Relaxed structures from a DFT study of interstitial Cl in GaSb (F-43m)

They can include metastable forms and reference structures, such as a clean host or a free molecule. Learned potentials proposed many of the starting structures, and made any amorphous part.

A periodic cell (ClGa27Sb27, charge -1), relaxed in r2SCAN+rVV10:
55
Lattice="9.157 0 -9.157 0 9.157 -9.157 9.157 9.157 0" pbc="T T T"
Ga 9.141 9.156 -18.293
Sb 10.673 10.694 -16.772
Sb 13.716 13.756 -16.849
Sb 16.768 16.788 -16.761
Ga 15.263 12.228 -15.266
Ga 12.205 9.159 -15.243
Ga 12.217 15.282 -15.22
Sb 10.673 7.647 -13.723
Sb 7.633 10.697 -13.714
Sb 13.723 10.652 -13.722
Sb 16.855 13.748 -13.719
Sb 10.588 13.752 -13.717
Cl 13.727 13.784 -13.721
Sb 13.724 16.931 -13.718
Ga 9.166 3.057 -12.199
Ga 12.195 6.117 -12.192
Ga 9.139 9.152 -12.177
Ga 15.242 9.16 -12.202
Ga 12.191 12.226 -12.184
Ga 15.216 15.264 -12.221
Sb 10.67 4.586 -10.667
Sb 7.608 7.624 -10.684
Sb 13.724 7.648 -10.669
Sb 4.575 10.697 -10.66
Sb 10.664 10.672 -10.667
Sb 16.777 10.691 -10.671
Sb 7.629 13.74 -10.654
Sb 10.678 16.792 -10.673
Sb 13.728 13.743 -10.576
Ga 12.2 3.061 -9.159
Ga 15.249 6.113 -9.169
Ga 6.115 9.154 -9.155
Ga 6.101 3.057 -9.12
Ga 3.037 6.111 -9.113
Ga 9.146 6.135 -9.149
Ga 12.176 9.157 -9.141
Ga 9.147 12.183 -9.148
Sb 7.627 4.593 -7.619
Sb 10.676 7.631 -7.613
Sb 4.569 7.651 -7.621
Sb 7.624 10.676 -7.626
Sb 13.719 10.692 -7.63
Sb 10.659 13.736 -7.63
Ga 6.101 0.058 -6.095
Ga 3.041 3.063 -6.101
Ga 9.132 3.064 -6.09
Ga 0.019 6.107 -6.091
Ga 6.095 6.12 -6.094
Ga 9.15 9.158 -6.114
Sb 4.567 4.59 -4.566
Sb 7.62 7.652 -4.565
Sb 10.663 10.695 -4.576
Ga 3.027 0.061 -3.028
Ga 6.1 3.067 -3.036
Ga 9.111 6.117 -3.032

A periodic cell (ClGa27Sb27, charge +1), relaxed in r2SCAN+rVV10:
55
Lattice="9.157 0 -9.157 0 9.157 -9.157 9.157 9.157 0" pbc="T T T"
Sb 16.99 16.643 -16.986
Sb 13.74 13.705 -16.769
Sb 10.755 10.768 -16.678
Ga 12.225 15.266 -15.257
Ga 9.191 12.291 -15.19
Sb 14.055 16.784 -14.061
Sb 7.686 10.654 -13.772
Sb 10.701 7.587 -13.737
Sb 13.721 10.697 -13.718
Sb 16.779 13.708 -13.73
Sb 10.678 13.818 -13.651
Ga 6.107 6.12 -12.226
Ga 9.188 9.128 -12.224
Ga 6.069 12.081 -12.241
Ga 12.192 12.216 -12.189
Cl 11.905 16.583 -11.941
Sb 16.677 10.78 -10.761
Sb 10.689 4.572 -10.683
Sb 7.657 7.607 -10.702
Sb 13.744 7.59 -10.695
Sb 10.693 10.656 -10.686
Sb 7.521 13.545 -10.674
Sb 13.64 13.839 -10.688
Sb 4.588 10.621 -10.642
Sb 10.097 16.499 -10.111
Ga 9.154 6.083 -9.151
Ga 6.122 9.075 -9.152
Ga 12.23 9.126 -9.18
Ga 15.187 12.311 -9.206
Ga 6.079 15.178 -9.19
Ga 9.142 0.385 -9.149
Ga 9.147 12.13 -9.142
Ga 2.962 6.011 -8.955
Sb 10.707 7.602 -7.654
Sb 13.79 10.656 -7.697
Sb 7.635 4.555 -7.636
Sb 4.568 7.597 -7.606
Sb 7.62 10.615 -7.612
Sb 10.681 13.551 -7.525
Ga 6.391 0.024 -6.386
Ga 6.097 6.041 -6.101
Ga 3.074 9.12 -6.071
Ga 9.157 9.066 -6.118
Ga 12.255 12.08 -6.08
Ga 6.116 12.169 -6.102
Ga 9.199 15.175 -6.074
Sb 4.578 4.505 -4.579
Sb 7.604 7.59 -4.569
Sb 10.648 10.626 -4.598
Ga 3.534 0.289 -3.534
Ga 0.026 3.06 -3.056
Ga 3.073 6.057 -3.063
Ga 6.079 9.12 -3.071
Ga 8.953 5.99 -2.973
Ga 3.06 3.057 -0.012

A periodic cell (ClGa27Sb27, charge +1), relaxed in r2SCAN+rVV10:
55
Lattice="9.157 0 -9.157 0 9.157 -9.157 9.157 9.157 0" pbc="T T T"
Sb 10.614 10.618 -16.797
Sb 13.715 13.712 -16.795
Sb 16.739 16.796 -16.788
Ga 18.117 15.244 -15.171
Sb 7.518 10.799 -13.793
Sb 13.736 10.711 -13.744
Sb 16.684 13.624 -13.726
Sb 10.671 13.767 -13.743
Sb 13.728 16.791 -13.745
Sb 10.102 7.381 -13.121
Ga 9.151 9.585 -12.175
Ga 18.278 12.173 -12.196
Ga 12.211 12.264 -12.235
Ga 15.22 15.228 -12.234
Ga 12.114 5.997 -11.969
Sb 7.819 7.526 -10.866
Sb 13.701 7.643 -10.67
Sb 4.608 10.677 -10.722
Sb 16.724 10.658 -10.694
Sb 7.628 13.756 -10.681
Sb 13.718 13.753 -10.665
Sb 10.679 16.799 -10.714
Sb 10.758 10.834 -10.56
Sb 10.656 4.401 -10.548
Ga 6.382 9.222 -9.415
Ga 15.233 6.09 -9.162
Ga 3.05 6.167 -9.154
Ga 15.244 12.21 -9.156
Ga 9.18 6.046 -9.113
Ga 12.217 9.163 -9.122
Ga 3.074 12.092 -9.096
Ga 9.204 12.369 -9.066
Sb 4.898 7.647 -7.946
Sb 7.691 10.714 -7.671
Sb 7.608 4.566 -7.616
Sb 10.681 7.631 -7.633
Sb 13.702 10.739 -7.606
Sb 10.688 13.897 -7.512
Ga 3.513 9.452 -6.603
Ga 3.024 3.1 -6.07
Ga 9.171 3.075 -6.098
Ga 6.093 6.126 -6.102
Ga 12.211 6.103 -6.116
Ga 9.166 9.168 -6.119
Ga 15.222 9.165 -6.122
Ga 6.087 12.164 -6.149
Cl 2.896 7.47 -5.636
Sb 7.627 7.649 -4.603
Sb 10.67 10.697 -4.579
Sb 4.491 4.678 -4.547
Ga 6.033 3.157 -3.064
Ga 9.132 6.122 -3.061
Ga 6.067 9.13 -3.088
Ga 12.208 9.167 -3.074
Ga 9.11 9.113 -0.049

A periodic cell (ClGa27Sb27, charge -1), relaxed in r2SCAN+rVV10:
55
Lattice="9.157 0 -9.157 0 9.157 -9.157 9.157 9.157 0" pbc="T T T"
Sb 10.854 10.599 -16.83
Sb 13.705 13.769 -16.826
Sb 16.75 16.8 -16.826
Ga 9.323 12.189 -15.355
Ga 15.181 12.19 -15.301
Ga 18.181 15.213 -15.26
Ga 12.11 9.001 -15.093
Sb 7.591 10.853 -13.889
Sb 10.725 13.772 -13.757
Sb 10.399 7.662 -13.65
Sb 13.709 10.637 -13.74
Sb 16.696 13.672 -13.718
Sb 13.724 16.847 -13.749
Ga 11.999 6.151 -12.174
Ga 15.234 9.133 -12.191
Ga 8.955 9.317 -12.238
Ga 12.217 12.224 -12.218
Ga 18.29 12.2 -12.185
Ga 15.181 15.249 -12.225
Ga 9.297 15.339 -12.165
Ga 3.239 9.295 -12.078
Sb 7.658 7.582 -10.781
Sb 4.966 10.85 -10.806
Sb 7.606 13.834 -10.822
Sb 10.73 4.484 -10.65
Sb 13.639 7.637 -10.702
Sb 16.779 10.643 -10.66
Sb 10.631 10.703 -10.74
Sb 13.709 13.744 -10.621
Sb 10.843 16.817 -10.593
Ga 3.236 12.113 -9.283
Ga 9.013 12.199 -9.302
Ga 9.213 6.047 -9.247
Ga 12.136 9.177 -9.163
Ga 0.046 9.14 -9.141
Ga 15.251 12.189 -9.149
Ga 12.137 15.13 -8.973
Cl 4.514 8.892 -8.729
Ga 6.815 8.466 -8.517
Sb 7.735 4.518 -7.7
Sb 10.444 13.615 -7.662
Sb 10.599 7.672 -7.637
Sb 7.656 10.743 -7.617
Sb 13.659 10.716 -7.635
Ga 6.808 6.775 -6.802
Sb 4.225 6.795 -6.742
Ga 12.2 6.172 -6.146
Ga 15.245 9.192 -6.145
Ga 12.044 12.178 -6.118
Ga 9.196 9.28 -5.997
Sb 4.242 4.78 -4.733
Sb 7.705 7.671 -4.514
Sb 10.736 10.673 -4.454
Ga 6.014 3.37 -3.383
Ga 6.076 6.123 -0.059

A periodic cell (ClGa64Sb64, charge -1), relaxed in r2SCAN+rVV10:
129
Lattice="-12.2093 0 12.2093 0 12.2093 12.2093 -12.2093 12.2093 0" pbc="T T T"
Ga -6.099 6.104 0.038
Ga -9.164 9.168 0.041
Ga -9.158 6.106 3.055
Sb -4.573 4.578 4.574
Sb -7.63 7.633 4.581
Sb -10.686 10.687 4.576
Sb -13.733 13.737 4.577
Ga -6.098 0.052 6.1
Ga -9.158 3.057 6.105
Ga -12.205 6.107 6.106
Ga -6.101 6.105 6.101
Ga -0.035 6.106 6.102
Ga -15.223 9.166 6.102
Ga -9.159 9.161 6.102
Ga -12.208 12.213 6.11
Ga -6.104 12.206 6.105
Ga -9.159 15.236 6.103
Ga -15.256 15.267 6.109
Sb -7.63 4.585 7.63
Sb -10.678 7.634 7.633
Sb -4.58 7.633 7.63
Sb -13.726 10.696 7.637
Sb -7.631 10.68 7.631
Sb -10.685 13.73 7.632
Sb -16.773 13.75 7.638
Sb -13.739 16.783 7.636
Ga -9.17 0.051 9.17
Ga -12.214 3.058 9.155
Ga -6.105 3.058 9.159
Ga -15.228 6.104 9.164
Ga -9.16 6.104 9.16
Ga -3.053 6.107 9.159
Ga -12.207 9.161 9.158
Ga -6.102 9.16 9.158
Ga -0.042 9.169 9.165
Ga -15.264 12.209 9.172
Ga -9.158 12.208 9.157
Ga -6.104 15.236 9.159
Ga -12.21 15.258 9.165
Ga -9.17 18.315 9.169
Sb -10.688 4.58 10.688
Sb -13.729 7.639 10.691
Sb -7.633 7.634 10.678
Sb -16.784 10.689 10.689
Sb -10.683 10.686 10.684
Sb -4.577 10.687 10.686
Sb -13.733 13.735 10.68
Sb -7.634 13.73 10.686
Sb -19.836 13.75 10.698
Sb -16.785 16.788 10.686
Sb -10.699 16.773 10.699
Sb -13.745 19.84 10.695
Ga -9.155 3.059 12.214
Ga -12.211 6.115 12.212
Ga -6.107 6.107 12.206
Ga -15.264 9.172 12.207
Ga -9.157 9.161 12.208
Ga -24.412 12.207 12.203
Ga -18.303 12.211 12.208
Ga -12.212 12.209 12.212
Ga -6.11 12.214 12.209
Ga -15.259 15.258 12.211
Ga -9.165 15.26 12.209
Ga -12.212 18.307 12.212
Ga -15.262 21.367 12.214
Sb -13.735 4.58 13.736
Sb -16.778 7.639 13.743
Sb -10.691 7.639 13.729
Sb -19.836 10.697 13.745
Sb -13.737 10.678 13.736
Sb -7.636 10.697 13.726
Sb -22.894 13.739 13.738
Sb -16.792 13.736 13.737
Sb -10.679 13.736 13.731
Sb -4.576 13.737 13.734
Sb -19.837 16.785 13.73
Sb -13.736 16.79 13.736
Sb -7.635 16.783 13.741
Sb -16.783 19.839 13.727
Sb -10.692 19.838 13.745
Sb -13.737 22.9 13.738
Ga -9.164 6.105 15.229
Ga -6.103 9.168 15.226
Ga -15.259 6.114 15.261
Ga -18.314 9.161 15.262
Ga -12.21 9.171 15.262
Ga -21.363 12.214 15.264
Ga -15.259 12.212 15.26
Ga -9.171 12.211 15.263
Ga -24.411 15.274 15.271
Ga -18.309 15.259 15.26
Ga -12.21 15.258 15.259
Ga -6.108 15.265 15.257
Ga -15.26 18.308 15.259
Ga -12.212 21.365 15.261
Ga -15.274 24.413 15.275
Sb -19.841 19.845 16.691
Sb -13.741 7.638 16.78
Sb -16.786 10.685 16.786
Sb -10.693 10.694 16.779
Sb -19.838 13.729 16.785
Sb -13.738 13.738 16.792
Sb -7.637 13.749 16.774
Sb -22.885 16.8 16.798
Sb -16.772 16.772 16.77
Sb -10.686 16.787 16.786
Sb -13.726 19.838 16.781
Sb -16.8 22.886 16.801
Ga -15.262 9.161 18.314
Ga -12.21 12.213 18.304
Ga -15.261 15.261 18.309
Ga -18.304 18.313 18.302
Ga -21.36 21.375 18.324
Sb -13.746 10.699 19.837
Sb -16.786 13.731 19.838
Sb -10.698 13.751 19.836
Sb -19.841 16.709 19.84
Sb -13.73 16.785 19.837
Sb -22.992 19.848 19.844
Sb -16.689 19.843 19.838
Cl -19.84 19.871 19.841
Sb -19.843 23.016 19.843
Ga -15.266 12.216 21.364
Ga -18.329 21.365 21.354
Sb -13.738 13.739 22.894
Sb -16.797 16.799 22.885
Sb -22.887 22.889 22.887
Sb -19.843 19.843 22.994
Ga -15.27 15.274 24.412

A periodic cell (ClGa64Sb64, charge +1), relaxed in r2SCAN+rVV10:
129
Lattice="-12.2093 0 12.2093 0 12.2093 12.2093 -12.2093 12.2093 0" pbc="T T T"
Ga -9.221 9.015 0.226
Ga -2.956 0.013 2.954
Ga -6.065 3.078 3.006
Ga -9.11 6.009 3.115
Ga -12.2 9.123 3.089
Ga -6.106 9.158 3.054
Ga -9.152 12.214 3.076
Sb -4.563 4.592 4.561
Sb -7.628 7.625 4.577
Sb -10.678 10.679 4.581
Sb -13.703 13.734 4.551
Ga -5.866 0.111 5.863
Ga -9.137 3.071 6.072
Ga -3.008 3.078 6.064
Ga -12.199 6.106 6.101
Ga -6.094 6.108 6.093
Ga -15.259 9.161 6.107
Ga -9.151 9.152 6.104
Ga -3.054 9.157 6.105
Ga -12.201 12.211 6.101
Ga -6.11 12.212 6.107
Ga -9.166 15.283 6.115
Sb -7.62 4.58 7.618
Sb -10.681 7.633 7.628
Sb -4.578 7.624 7.626
Sb -13.729 10.685 7.621
Sb -7.63 10.681 7.629
Sb -10.68 13.737 7.629
Sb -16.732 13.773 7.6
Sb -13.7 16.794 7.604
Ga -8.683 0.351 8.679
Ga -6.081 3.064 9.135
Ga -3.12 6.005 9.107
Ga -15.252 6.116 9.145
Ga -9.14 6.114 9.139
Ga -18.313 9.203 9.125
Ga -6.105 9.151 9.149
Ga -15.245 12.22 9.138
Ga -3.079 12.212 9.146
Ga -12.188 3.09 9.15
Ga -0.234 9.009 9.218
Ga -12.205 9.163 9.153
Ga -9.155 12.209 9.153
Ga -12.208 15.261 9.154
Ga -9.174 18.34 9.171
Sb -10.676 4.608 10.673
Sb -13.732 7.639 10.676
Sb -7.629 7.633 10.679
Sb -16.768 10.686 10.661
Sb -10.681 10.686 10.679
Sb -4.583 10.679 10.675
Sb -13.732 13.735 10.68
Sb -7.63 13.736 10.678
Sb -19.789 13.772 10.695
Sb -16.804 16.754 10.688
Sb -10.682 16.783 10.68
Sb -13.881 19.669 10.722
Sb -11.266 22.507 11.261
Ga -15.294 3.122 12.196
Ga -9.155 3.089 12.186
Ga -12.207 6.124 12.206
Ga -6.103 6.104 12.196
Ga -18.346 6.176 12.179
Ga -3.091 9.122 12.197
Ga -15.256 9.163 12.205
Ga -9.156 9.162 12.203
Ga -18.309 12.169 12.195
Ga -12.206 12.211 12.206
Ga -6.102 12.212 12.199
Ga -15.281 15.228 12.212
Ga -9.155 15.261 12.206
Ga -12.235 18.247 12.233
Ga -12.271 0.257 12.266
Sb -13.731 4.601 13.726
Sb -16.79 7.647 13.727
Sb -10.677 7.638 13.732
Sb -19.863 10.685 13.745
Sb -13.732 10.687 13.731
Sb -7.623 10.685 13.725
Sb -16.81 13.71 13.741
Sb -10.681 13.737 13.731
Sb -4.55 13.735 13.7
Sb -19.828 16.792 13.731
Sb -7.606 16.795 13.699
Sb -16.801 19.824 13.747
Sb -13.668 22.829 13.666
Sb -22.85 13.816 13.789
Sb -13.762 16.736 13.758
Sb -10.723 19.672 13.875
Ga -9.14 12.219 15.243
Ga -12.202 3.122 15.292
Ga -15.257 6.125 15.251
Ga -9.146 6.114 15.25
Ga -12.208 9.162 15.255
Ga -6.11 9.159 15.254
Ga -15.265 12.198 15.264
Ga -12.216 15.228 15.278
Ga -18.317 15.257 15.263
Ga -15.266 18.299 15.264
Sb -16.655 22.874 16.65
Sb -7.602 13.774 16.728
Sb -13.732 7.644 16.786
Sb -16.792 10.685 16.792
Sb -10.661 10.685 16.766
Sb -13.742 13.71 16.809
Sb -19.845 13.751 16.803
Sb -22.881 16.842 16.815
Sb -16.792 16.782 16.791
Sb -10.693 16.758 16.798
Sb -19.839 19.843 16.788
Sb -13.751 19.824 16.8
Ga -12.183 6.175 18.343
Ga -9.127 9.202 18.312
Ga -12.193 12.171 18.307
Ga -15.264 15.257 18.316
Ga -18.315 18.316 18.313
Sb -19.539 22.949 19.538
Sb -16.807 13.751 19.842
Sb -10.694 13.779 19.781
Sb -19.854 16.814 19.85
Sb -13.733 16.794 19.826
Sb -16.79 19.843 19.836
Sb -13.744 10.685 19.859
Sb -22.893 19.921 19.893
Ga -18.329 15.283 21.37
Cl -21.738 22.772 21.703
Sb -13.792 13.814 22.844
Sb -16.819 16.843 22.877
Sb -19.897 19.924 22.887

A periodic cell (ClGa64Sb64, charge +1), relaxed in r2SCAN+rVV10:
129
Lattice="-12.2093 0 12.2093 0 12.2093 12.2093 -12.2093 12.2093 0" pbc="T T T"
Ga -9.13 6.144 3.055
Ga -3.043 6.092 3.069
Ga -15.261 12.203 3.057
Sb -7.333 7.664 4.3
Sb -10.699 10.701 4.536
Sb -4.582 4.574 4.586
Sb -13.725 13.736 4.569
Ga -8.666 9.52 5.63
Ga -6.117 0.011 6.11
Ga -9.167 3.061 6.123
Ga -6.101 6.126 6.098
Ga -12.185 12.237 6.109
Ga -15.244 15.262 6.098
Cl -9.419 7.522 6.529
Sb -7.686 4.635 7.644
Sb -4.552 7.628 7.613
Sb -13.784 10.744 7.588
Sb -7.558 10.731 7.643
Sb -16.809 13.773 7.616
Sb -10.667 13.767 7.623
Sb -13.727 16.796 7.623
Sb -11.239 7.243 8.214
Ga -6.121 3.101 9.135
Ga -6.097 9.112 9.141
Ga -9.144 12.244 9.137
Ga -15.282 12.263 9.145
Ga -12.262 9.395 9.229
Ga -3.066 12.162 9.163
Ga -12.204 15.28 9.156
Ga -15.25 18.312 9.158
Ga -9.213 5.929 9.402
Sb -13.659 7.553 10.611
Sb -7.649 7.618 10.691
Sb -16.752 10.673 10.653
Sb -4.598 10.651 10.692
Sb -10.624 10.756 10.743
Sb -19.81 13.727 10.654
Sb -7.609 13.743 10.681
Sb -13.721 13.75 10.677
Sb -16.779 16.791 10.681
Sb -10.672 16.797 10.679
Sb -13.728 19.841 10.68
Sb -10.718 4.389 10.847
Ga -15.158 9.155 12.119
Ga -9.141 9.147 12.239
Ga -18.27 12.217 12.168
Ga -6.104 12.203 12.213
Ga -12.183 12.275 12.241
Ga -3.047 15.241 12.208
Ga -15.244 15.271 12.208
Ga -9.142 15.269 12.197
Ga -18.309 18.303 12.21
Ga -12.205 18.314 12.205
Ga -6.111 18.31 12.208
Ga -15.264 21.344 12.214
Ga -12.214 24.373 12.221
Ga -12.2 6.055 12.255
Ga -21.31 15.142 12.285
Sb -16.65 7.599 13.61
Sb -10.675 7.618 13.739
Sb -19.81 10.706 13.683
Sb -13.692 10.679 13.705
Sb -16.764 13.736 13.721
Sb -4.575 13.731 13.737
Sb -19.832 16.776 13.737
Sb -13.723 16.798 13.743
Sb -7.634 16.786 13.743
Sb -16.794 19.833 13.744
Sb -10.656 19.84 13.711
Sb -13.748 4.552 13.758
Sb -7.63 10.695 13.754
Sb -22.892 13.678 13.759
Sb -10.66 13.788 13.772
Sb -13.743 22.864 13.756
Ga -18.077 9.255 15.042
Ga -21.341 12.195 15.248
Ga -15.203 12.223 15.225
Ga -18.296 15.255 15.246
Ga -12.189 9.156 15.257
Ga -9.161 12.219 15.28
Ga -24.395 15.25 15.258
Ga -12.165 15.333 15.299
Ga -6.101 15.256 15.26
Ga -21.354 18.303 15.264
Ga -15.266 18.304 15.267
Ga -12.194 21.321 15.252
Ga -18.315 21.367 15.269
Sb -13.713 7.627 16.776
Sb -16.717 10.715 16.764
Sb -10.677 10.682 16.795
Sb -19.821 13.731 16.772
Sb -13.688 13.738 16.76
Sb -7.637 13.754 16.798
Sb -22.887 16.789 16.785
Sb -16.787 16.776 16.789
Sb -19.838 19.835 16.79
Sb -13.739 19.829 16.808
Sb -16.799 22.903 16.793
Sb -10.669 16.867 16.859
Ga -15.233 9.153 18.295
Ga -18.27 12.223 18.289
Ga -12.205 12.203 18.316
Ga -15.312 15.158 18.262
Ga -21.341 15.267 18.291
Ga -24.406 18.314 18.312
Ga -18.312 18.305 18.31
Ga -21.361 21.358 18.314
Ga -15.281 21.358 18.306
Ga -12.415 18.176 18.38
Sb -13.729 10.677 19.838
Sb -16.79 13.702 19.849
Sb -10.684 13.727 19.844
Sb -19.836 16.789 19.836
Sb -22.886 19.84 19.838
Sb -16.787 19.83 19.838
Sb -19.843 22.894 19.837
Sb -13.865 16.618 19.87
Ga -12.23 15.192 21.395
Ga -18.305 15.262 21.351
Ga -21.361 18.314 21.357
Ga -15.294 18.263 21.353
Ga -24.412 21.36 21.359
Ga -18.308 21.367 21.35
Ga -21.366 24.413 21.366
Sb -13.756 13.675 22.914
Sb -16.8 16.77 22.911
Sb -19.825 19.837 22.875
Sb -22.89 22.887 22.887
Ga -21.342 21.367 24.391

A periodic cell (ClGa27Sb27, charge +1), relaxed in r2SCAN+rVV10:
55
Lattice="9.157 0 -9.157 0 9.157 -9.157 9.157 9.157 0" pbc="T T T"
Ga 12.176 12.197 -18.288
Ga 18.297 18.254 -18.256
Sb 10.649 10.676 -16.782
Sb 13.667 13.766 -16.774
Sb 16.731 16.772 -16.752
Ga 12.182 9.148 -15.266
Ga 15.187 12.2 -15.277
Ga 9.13 6.12 -15.226
Sb 7.597 10.704 -13.755
Sb 16.661 13.805 -13.774
Sb 10.634 7.67 -13.73
Sb 13.693 10.682 -13.736
Sb 10.635 13.737 -13.733
Sb 13.624 16.836 -13.71
Ga 12.188 6.172 -12.225
Ga 15.206 9.134 -12.23
Ga 9.099 9.181 -12.204
Ga 12.183 12.219 -12.222
Ga 15.181 15.331 -12.219
Ga 9.1 3.406 -12.131
Ga 12.104 18.13 -11.95
Sb 16.91 10.609 -10.811
Sb 7.594 7.646 -10.685
Sb 13.703 7.655 -10.658
Sb 4.503 10.679 -10.681
Sb 10.649 10.704 -10.705
Sb 7.528 13.703 -10.681
Sb 13.727 13.735 -10.705
Sb 10.726 4.717 -10.58
Sb 10.599 16.591 -10.53
Ga 6.33 3.133 -9.372
Ga 6.042 9.138 -9.169
Ga 12.194 9.232 -9.156
Ga 9.073 12.161 -9.19
Ga 15.214 6.099 -9.14
Ga 9.191 6.262 -9.088
Ga 12.183 15.134 -9.075
Sb 14.017 10.716 -7.914
Sb 7.673 4.637 -7.666
Sb 4.526 7.607 -7.642
Sb 7.552 10.675 -7.625
Sb 10.568 13.663 -7.612
Sb 10.68 7.796 -7.519
Ga 3.493 3.388 -6.579
Ga 9.131 3.062 -6.123
Ga 6.09 6.105 -6.139
Ga 12.144 6.126 -6.081
Ga 15.216 9.17 -6.086
Ga 8.986 9.162 -6.01
Cl 12.095 10.535 -5.579
Sb 4.578 4.641 -4.582
Sb 7.534 7.554 -4.56
Sb 10.136 10.417 -3.95
Ga 6.033 3.02 -3.084
Ga 9.081 6.046 -3.035

A periodic cell (ClGa64Sb64, charge +1), relaxed in r2SCAN+rVV10:
129
Lattice="-12.2093 0 12.2093 0 12.2093 12.2093 -12.2093 12.2093 0" pbc="T T T"
Ga -9.154 9.154 0.002
Ga -12.191 12.203 0.031
Ga -6.04 3.076 3.023
Ga -9.134 6.106 3.041
Ga -15.246 12.211 3.049
Ga -12.198 9.149 3.056
Ga -6.099 9.156 3.061
Ga -9.153 12.212 3.06
Ga -12.206 15.278 3.071
Sb -4.522 4.593 4.557
Sb -7.622 7.623 4.582
Sb -10.675 10.681 4.579
Sb -13.727 13.737 4.582
Ga -9.111 3.073 6.086
Ga -6.147 6.012 6.062
Ga -12.18 6.113 6.087
Ga -15.248 9.154 6.105
Ga -9.149 9.151 6.102
Ga -18.283 12.211 6.093
Ga -12.2 12.206 6.103
Ga -6.12 12.208 6.097
Ga -15.251 15.258 6.109
Ga -12.21 18.33 6.127
Ga -3.255 9.037 6.17
Sb -7.627 4.552 7.64
Sb -10.673 7.634 7.63
Sb -13.726 10.684 7.628
Sb -7.627 10.681 7.628
Sb -16.778 13.735 7.635
Sb -10.678 13.738 7.63
Sb -13.73 16.784 7.635
Sb -4.706 7.484 7.666
Ga -12.195 3.095 9.137
Ga -9.145 6.104 9.146
Ga -9.144 12.213 9.149
Ga -15.255 6.123 9.158
Ga -6.138 9.126 9.153
Ga -18.303 9.157 9.161
Ga -12.203 9.157 9.153
Ga -15.249 12.206 9.155
Ga -18.323 15.224 9.168
Ga -12.201 15.26 9.159
Ga -15.28 18.257 9.181
Ga -12.26 21.198 9.401
Sb -4.491 10.617 10.614
Sb -10.659 4.587 10.684
Sb -13.722 7.638 10.685
Sb -7.64 7.618 10.7
Sb -16.777 10.686 10.683
Sb -10.668 10.685 10.672
Sb -19.855 13.706 10.69
Sb -13.728 13.737 10.682
Sb -7.59 13.73 10.658
Sb -16.804 16.741 10.707
Sb -10.647 16.786 10.659
Sb -13.765 19.658 10.844
Ga -5.994 12.216 12.121
Ga -15.227 3.123 12.24
Ga -18.295 6.122 12.215
Ga -12.181 6.122 12.205
Ga -15.252 9.158 12.208
Ga -9.156 9.162 12.207
Ga -18.31 12.194 12.216
Ga -12.183 12.218 12.19
Ga -15.262 15.227 12.225
Ga -21.364 15.25 12.211
Ga -9.111 15.273 12.174
Ga -18.314 18.295 12.213
Ga -12.152 18.2 12.286
Ga -15.247 21.318 12.258
Sb -7.49 10.662 13.615
Sb -16.768 7.647 13.749
Sb -19.841 10.68 13.745
Sb -13.708 10.688 13.714
Sb -4.53 13.742 13.707
Sb -10.65 13.766 13.69
Sb -19.84 16.778 13.74
Sb -7.603 16.792 13.726
Sb -10.675 19.832 13.739
Sb -13.727 22.886 13.742
Sb -13.702 4.637 13.768
Sb -10.673 7.647 13.75
Sb -16.787 13.711 13.757
Sb -22.89 13.751 13.756
Sb -13.73 16.739 13.763
Sb -16.798 19.817 13.757
Ga -8.912 12.316 15.041
Ga -15.204 6.184 15.302
Ga -12.177 9.209 15.269
Ga -15.24 12.17 15.255
Ga -18.308 15.253 15.267
Ga -12.184 15.26 15.255
Ga -21.356 18.314 15.261
Ga -15.242 18.305 15.262
Ga -18.303 21.358 15.281
Sb -10.374 10.721 16.506
Sb -16.787 10.687 16.808
Sb -19.847 13.751 16.795
Sb -13.746 13.756 16.752
Sb -7.555 13.774 16.769
Sb -22.891 16.813 16.8
Sb -16.777 16.788 16.781
Sb -10.66 16.79 16.776
Sb -19.841 19.841 16.797
Sb -13.726 19.839 16.785
Sb -16.767 22.891 16.782
Sb -13.712 7.725 16.868
Ga -11.712 12.571 17.837
Ga -9.149 9.185 18.308
Ga -21.371 15.278 18.322
Ga -15.232 15.294 18.321
Ga -18.297 18.319 18.307
Cl -12.426 10.581 18.78
Sb -16.832 13.803 19.797
Sb -19.854 16.831 19.831
Sb -13.718 16.823 19.832
Sb -16.78 19.847 19.837
Sb -19.81 22.894 19.827
Sb -10.612 13.789 19.852
Sb -22.937 19.897 19.859
Sb -14.289 10.303 20.427
Ga -21.377 18.366 21.349
Ga -21.357 24.38 21.349
Ga -15.298 12.465 21.429
Ga -18.329 15.319 21.36
Sb -16.773 16.808 22.894
Sb -19.831 19.85 22.896
Sb -22.908 22.89 22.9
Sb -13.665 13.812 22.953

A periodic cell (ClGa27Sb27, charge +1), relaxed in HSE06:
55
Lattice="9.157 0 -9.157 0 9.157 -9.157 9.157 9.157 0" pbc="T T T"
Sb 16.989 16.64 -16.982
Sb 13.74 13.706 -16.769
Sb 10.75 10.767 -16.68
Ga 12.223 15.269 -15.261
Ga 9.19 12.296 -15.192
Sb 14.045 16.785 -14.051
Sb 7.688 10.655 -13.777
Sb 10.698 7.589 -13.736
Sb 13.72 10.7 -13.717
Sb 16.777 13.706 -13.732
Sb 10.686 13.815 -13.652
Ga 6.112 6.121 -12.227
Ga 9.185 9.128 -12.224
Ga 6.08 12.09 -12.247
Ga 12.192 12.213 -12.186
Cl 11.893 16.588 -11.923
Sb 16.683 10.779 -10.759
Sb 10.692 4.567 -10.683
Sb 7.66 7.607 -10.701
Sb 13.741 7.588 -10.695
Sb 10.69 10.654 -10.684
Sb 7.528 13.552 -10.669
Sb 13.646 13.835 -10.694
Sb 4.6 10.635 -10.648
Sb 10.094 16.474 -10.108
Ga 9.145 0.37 -9.151
Ga 9.158 6.08 -9.155
Ga 6.121 9.074 -9.155
Ga 12.231 9.127 -9.181
Ga 15.188 12.308 -9.203
Ga 6.079 15.178 -9.19
Ga 9.144 12.124 -9.14
Ga 2.975 6.002 -8.953
Sb 10.706 7.604 -7.659
Sb 13.787 10.657 -7.693
Sb 7.632 4.56 -7.637
Sb 4.569 7.601 -7.602
Sb 7.617 10.611 -7.612
Sb 10.675 13.555 -7.531
Ga 6.385 0.021 -6.382
Ga 6.097 6.045 -6.098
Ga 3.072 9.123 -6.069
Ga 9.159 9.066 -6.118
Ga 12.256 12.089 -6.085
Ga 6.114 12.167 -6.104
Ga 9.201 15.174 -6.071
Sb 4.579 4.51 -4.578
Sb 7.6 7.598 -4.568
Sb 10.653 10.635 -4.608
Ga 3.525 0.286 -3.524
Ga 0.028 3.058 -3.06
Ga 3.069 6.056 -3.064
Ga 6.075 9.124 -3.068
Ga 8.949 5.985 -2.986
Ga 3.061 3.055 -0.012
